Relaxed structures: AuSb

In AuSb, every Sb atom was replaced by As or Sn. Each began in the structure of AuSb, and the atoms and the lattice relaxed within its symmetry.

AuSb (I4/mmm), relaxed in r2SCAN (our DFT code):
{"group": "I4/mmm", "cell": {"a": 3.978, "c": 11.944}, "sites": [["Au", "4e", 0, 0, 0.1246], ["Sb", "4e", 0, 0, 0.3781]]}

AuSb (I4/mmm), relaxed in PBEsol (our DFT code):
{"group": "I4/mmm", "cell": {"a": 3.988, "c": 11.397}, "sites": [["Au", "4e", 0, 0, 0.1218], ["Sb", "4e", 0, 0, 0.3687]]}

AuSb (I4/mmm), relaxed in optB88-vdW (VASP):
{"group": "I4/mmm", "cell": {"a": 4.055, "c": 11.693}, "sites": [["Au", "4e", 0, 0, 0.1229], ["Sb", "4e", 0, 0, 0.3718]]}

AuSb (I4/mmm), relaxed in vdW-DF3-opt2 (Quantum ESPRESSO):
{"group": "I4/mmm", "cell": {"a": 4.028, "c": 11.552}, "sites": [["Au", "4e", 0, 0, 0.1223], ["Sb", "4e", 0, 0, 0.3703]]}

AuAs (I4/mmm), relaxed in r2SCAN (our DFT code):
{"group": "I4/mmm", "cell": {"a": 3.718, "c": 11.74}, "sites": [["As", "4e", 0, 0, 0.3928], ["Au", "4e", 0, 0, 0.124]]}

AuAs (I4/mmm), relaxed in PBEsol (our DFT code):
{"group": "I4/mmm", "cell": {"a": 3.714, "c": 11.161}, "sites": [["As", "4e", 0, 0, 0.3857], ["Au", "4e", 0, 0, 0.1274]]}

AuAs (I4/mmm), relaxed in optB88-vdW (VASP):
{"group": "I4/mmm", "cell": {"a": 3.777, "c": 11.621}, "sites": [["As", "4e", 0, 0, 0.3892], ["Au", "4e", 0, 0, 0.1261]]}

AuAs (I4/mmm), relaxed in vdW-DF3-opt2 (Quantum ESPRESSO):
{"group": "I4/mmm", "cell": {"a": 3.758, "c": 11.349}, "sites": [["As", "4e", 0, 0, 0.3867], ["Au", "4e", 0, 0, 0.1268]]}

AuSn (I4/mmm), relaxed in r2SCAN (our DFT code):
{"group": "I4/mmm", "cell": {"a": 4.006, "c": 11.579}, "sites": [["Au", "4e", 0, 0, 0.1212], ["Sn", "4e", 0, 0, 0.3631]]}

AuSn (I4/mmm), relaxed in PBEsol (our DFT code):
{"group": "I4/mmm", "cell": {"a": 3.973, "c": 11.512}, "sites": [["Au", "4e", 0, 0, 0.1199], ["Sn", "4e", 0, 0, 0.362]]}

AuSn (I4/mmm), relaxed in optB88-vdW (VASP):
{"group": "I4/mmm", "cell": {"a": 4.051, "c": 11.695}, "sites": [["Au", "4e", 0, 0, 0.1208], ["Sn", "4e", 0, 0, 0.3627]]}

AuSn (I4/mmm), relaxed in vdW-DF3-opt2 (Quantum ESPRESSO):
{"group": "I4/mmm", "cell": {"a": 4.018, "c": 11.602}, "sites": [["Au", "4e", 0, 0, 0.1204], ["Sn", "4e", 0, 0, 0.3628]]}

AuAs (I4/mmm), held on the lattice of AuSb, relaxed in r2SCAN (our DFT code):
{"group": "I4/mmm", "cell": {"a": 3.978, "c": 11.942}, "sites": [["As", "4e", 0, 0, 0.3956], ["Au", "4e", 0, 0, 0.1181]]}

AuAs (I4/mmm), held on the lattice of AuSb, relaxed in PBEsol (our DFT code):
{"group": "I4/mmm", "cell": {"a": 3.988, "c": 11.397}, "sites": [["As", "4e", 0, 0, 0.3866], ["Au", "4e", 0, 0, 0.1239]]}

AuAs (I4/mmm), held on the lattice of AuSb, relaxed in optB88-vdW (VASP):
{"group": "I4/mmm", "cell": {"a": 4.054, "c": 11.703}, "sites": [["As", "4e", 0, 0, 0.3897], ["Au", "4e", 0, 0, 0.1225]]}

AuAs (I4/mmm), held on the lattice of AuSb, relaxed in vdW-DF3-opt2 (Quantum ESPRESSO):
{"group": "I4/mmm", "cell": {"a": 4.028, "c": 11.55}, "sites": [["As", "4e", 0, 0, 0.3879], ["Au", "4e", 0, 0, 0.1233]]}
